Computed properties of Ta2WGe3 (Cmcm)

This crystal was derived from Ta2WC3 (Cmcm; itself made from TaC by substitution) by replacing C by Ge.

PBEsol: plane-wave DFT, gave the structure
PET-OMat-S: machine-learned potential, relaxed for itself
r2SCAN+D3(BJ): meta-GGA DFT, at the PBEsol geometry

Computing times, on virtual CPUs of a shared Intel Xeon (Granite Rapids) server
Method | k-points | One run
PBEsol | 6×6×6 | 2.5 min on 1 CPU
r2SCAN+D3(BJ) | 6×6×6 | 3.5 min on 4 CPUs
PET-OMat-S | n/a | under 1 s on 1 CPU
One run is the wall time to compute the 12-atom cell from scratch, at fixed geometry with those k-points, plus any analysis of its bands, orbitals and charges, which differs between methods.

A machine-learned potential finds that this structure, once disturbed, distorts and gains at least 346 meV per atom. The density of states is a broadened average over interpolated bands, and can be 20% or more from the value at the Fermi level itself.

data_Ta2WGe3
_symmetry_space_group_name_H-M 'Cmcm'
_symmetry_Int_Tables_number 63
_cell_length_a 5.102
_cell_length_b 15.913
_cell_length_c 5.014
_cell_angle_alpha 90
_cell_angle_beta 90
_cell_angle_gamma 90
loop_
_atom_site_label
_atom_site_fract_x
_atom_site_fract_y
_atom_site_fract_z
Ge1 0 0.1107 0.25
Ge2 0 0.2284 0.75
Ge3 0 0.4438 0.25
Ta1 0 0.2785 0.25
Ta2 0 0.0582 0.75
W1 0 0.604 0.25

Method | Formation energy (eV/atom) | Volume per atom (Å³) | Density of states within 0.4 eV of E_F (states/eV per atom) | Highest phonon at Γ (cm⁻¹)
PBEsol | 0.281 | 16.96 | 0.66 | 281
PET-OMat-S | 0.315 | 17.51 | n/a | 273
r2SCAN+D3(BJ) | n/a | n/a | 0.59 | n/a

It has no band gap in PBEsol, and the states at the Fermi level are mainly Ta d and W d.

At 0 K, PBEsol finds it unstable, with imaginary vibration at the zone centre (down to 60i cm⁻¹). In PBEsol it is unstable against its elements.